Relaxed structures: Cd4S2SeTe

One point defect at a time was put into Cd4S2SeTe: S-on-Te antisite; Cd-on-Te antisite. The perfect cell has 32 atoms. Its lattice was held, and the atoms relaxed.

Cd4S2SeTe (Amm2), relaxed in r2SCAN (VASP):
{"group": "Amm2", "cell": {"a": 4.332, "b": 8.66, "c": 12.194}, "sites": [["Cd", "2a", 0, 0, 0.4836], ["Cd", "2a", 0, 0, 0.9955], ["Cd", "4e", 0.5, 0.2409, 0.2604], ["S", "4d", 0, 0.2478, 0.8749], ["Se", "2b", 0.5, 0, 0.1248], ["Te", "2b", 0.5, 0, 0.6254]]}

Cd4S2SeTe (Amm2), relaxed in PBEsol (VASP):
{"group": "Amm2", "cell": {"a": 4.292, "b": 8.579, "c": 12.102}, "sites": [["Cd", "2a", 0, 0, 0.4836], ["Cd", "2a", 0, 0, 0.9954], ["Cd", "4e", 0.5, 0.2409, 0.2605], ["S", "4d", 0, 0.2477, 0.8749], ["Se", "2b", 0.5, 0, 0.1247], ["Te", "2b", 0.5, 0, 0.6255]]}

A neutral S-on-Te antisite in Cd4S2SeTe (Amm2), 32-atom cell, relaxed in r2SCAN (VASP):
{"group": "Cmm2", "cell": {"a": 8.664, "b": 17.32, "c": 12.194}, "sites": [["Cd", "4c", 0.25, 0.25, 0.0196], ["Cd", "4c", 0.25, 0.25, 0.5049], ["Cd", "4d", 0.2332, 0.5, 0.5039], ["Cd", "4d", 0.2492, 0, 0.0054], ["Cd", "4e", 0, 0.1184, 0.7339], ["Cd", "4e", 0, 0.1309, 0.2403], ["Cd", "4e", 0, 0.3784, 0.7413], ["Cd", "4e", 0, 0.3801, 0.2506], ["S", "2b", 0, 0.5, 0.3749], ["S", "8f", 0.2464, 0.3772, 0.1291], ["S", "8f", 0.2464, 0.3761, 0.6209], ["Se", "2a", 0, 0, 0.8746], ["Se", "2b", 0, 0.5, 0.8759], ["Se", "4e", 0, 0.2531, 0.3751], ["Te", "2a", 0, 0, 0.3749], ["Te", "4e", 0, 0.2471, 0.8747]]}

A neutral S-on-Te antisite in Cd4S2SeTe (Amm2), 32-atom cell, relaxed in PBEsol (VASP):
{"group": "Cmm2", "cell": {"a": 8.583, "b": 17.158, "c": 12.102}, "sites": [["Cd", "4c", 0.25, 0.25, 0.0197], ["Cd", "4c", 0.25, 0.25, 0.5051], ["Cd", "4d", 0.2329, 0.5, 0.504], ["Cd", "4d", 0.2493, 0, 0.0055], ["Cd", "4e", 0, 0.1184, 0.7337], ["Cd", "4e", 0, 0.1307, 0.2402], ["Cd", "4e", 0, 0.3783, 0.7414], ["Cd", "4e", 0, 0.3801, 0.2505], ["S", "2b", 0, 0.5, 0.3747], ["S", "8f", 0.2463, 0.3772, 0.1291], ["S", "8f", 0.2464, 0.3761, 0.621], ["Se", "2a", 0, 0, 0.8746], ["Se", "2b", 0, 0.5, 0.8759], ["Se", "4e", 0, 0.253, 0.3751], ["Te", "2a", 0, 0, 0.3752], ["Te", "4e", 0, 0.2469, 0.8747]]}

A neutral Cd-on-Te antisite in Cd4S2SeTe (Amm2), 32-atom cell, relaxed in r2SCAN (VASP):
{"group": "Cmm2", "cell": {"a": 8.664, "b": 17.32, "c": 12.194}, "sites": [["Cd", "2b", 0, 0.5, 0.4026], ["Cd", "4c", 0.25, 0.25, 0.0254], ["Cd", "4c", 0.25, 0.25, 0.4874], ["Cd", "4d", 0.2393, 0, 0.9964], ["Cd", "4d", 0.249, 0, 0.5435], ["Cd", "4e", 0, 0.1289, 0.7418], ["Cd", "4e", 0, 0.1344, 0.251], ["Cd", "4e", 0, 0.3776, 0.7387], ["Cd", "4e", 0, 0.41, 0.2117], ["S", "8f", 0.2382, 0.1205, 0.1234], ["S", "8f", 0.2477, 0.1336, 0.6263], ["Se", "2a", 0, 0, 0.8605], ["Se", "2b", 0, 0.5, 0.8727], ["Se", "4e", 0, 0.2695, 0.3601], ["Te", "2a", 0, 0, 0.3871], ["Te", "4e", 0, 0.2535, 0.8833]]}

A neutral Cd-on-Te antisite in Cd4S2SeTe (Amm2), 32-atom cell, relaxed in PBEsol (VASP):
{"group": "Cmm2", "cell": {"a": 8.583, "b": 17.158, "c": 12.102}, "sites": [["Cd", "2b", 0, 0.5, 0.4055], ["Cd", "4c", 0.25, 0.25, 0.0247], ["Cd", "4c", 0.25, 0.25, 0.4873], ["Cd", "4d", 0.2402, 0, 0.9976], ["Cd", "4d", 0.2436, 0, 0.5428], ["Cd", "4e", 0, 0.1285, 0.7422], ["Cd", "4e", 0, 0.1355, 0.2501], ["Cd", "4e", 0, 0.3784, 0.7379], ["Cd", "4e", 0, 0.4102, 0.2131], ["S", "8f", 0.2387, 0.1209, 0.1238], ["S", "8f", 0.2474, 0.1336, 0.6261], ["Se", "2a", 0, 0, 0.8618], ["Se", "2b", 0, 0.5, 0.8731], ["Se", "4e", 0, 0.2704, 0.36], ["Te", "2a", 0, 0, 0.3843], ["Te", "4e", 0, 0.2539, 0.8824]]}
